Hf5TiNbN7 (R3m)

The starting structure is that of HfN (Fm-3m), with 1/7 of the Hf replaced by Ti and 1/7 of the Hf replaced by Nb in one ordered arrangement.

The geometry is from r2SCAN (our DFT code, 500 eV cutoff) under symmetry constraints. Values from the machine-learned potential PET-MAD-S 1.6 follow a separate relaxation.

Computing times, on virtual CPUs of a shared AMD EPYC server
Method | k-points | One run
r2SCAN (our DFT code) | 12×12×12 | 2.7 min on 4 CPUs
r2SCAN (VASP) | 12×12×12 | not given
r2SCAN-L (VASP) | 12×12×12 | not given
r2SCAN+SOC (our DFT code) | 12×12×12 | 5.3 min on 16 CPUs
PET-MAD-S 1.6 | n/a | under 1 s on 1 CPU
One run is the wall time to compute the 14-atom cell from scratch, at fixed geometry with those k-points, plus any analysis of its bands, orbitals and charges, which differs between methods.

The density of states is a broadened average over interpolated bands, and can be 20% or more from the value at the Fermi level itself.

The crystal is trigonal (R3m). Its primitive cell in extended XYZ format, in Å:
14
Lattice="-3.1671 0 0 1.5836 -2.7428 0 1.5836 0.9143 18.0517" pbc="T T T"
N 1.584 -0.914 16.862
N 0 -1.829 14.206
N 0 0 11.65
N -1.584 -0.914 8.996
N 0 -1.829 6.358
N 0 0 3.764
N -1.584 -0.914 1.335
Ti 0 -1.829 2.578
Nb 0 0 15.528
Hf 0 0 0.068
Hf 1.584 -0.914 12.974
Hf 0 -1.829 10.303
Hf 0 0 7.689
Hf -1.584 -0.914 5.024

Method | Formation energy (eV/atom) | Bulk modulus (GPa) | Density of states within 0.4 eV of E_F (states/eV per atom)
r2SCAN | −1.779 | n/a | 0.34
PET-MAD-S 1.6 | −1.815 | 231 | n/a

At 0 K, PET-MAD-S 1.6 finds it unstable, with imaginary vibration in a supercell of 56 atoms (down to 199i cm⁻¹).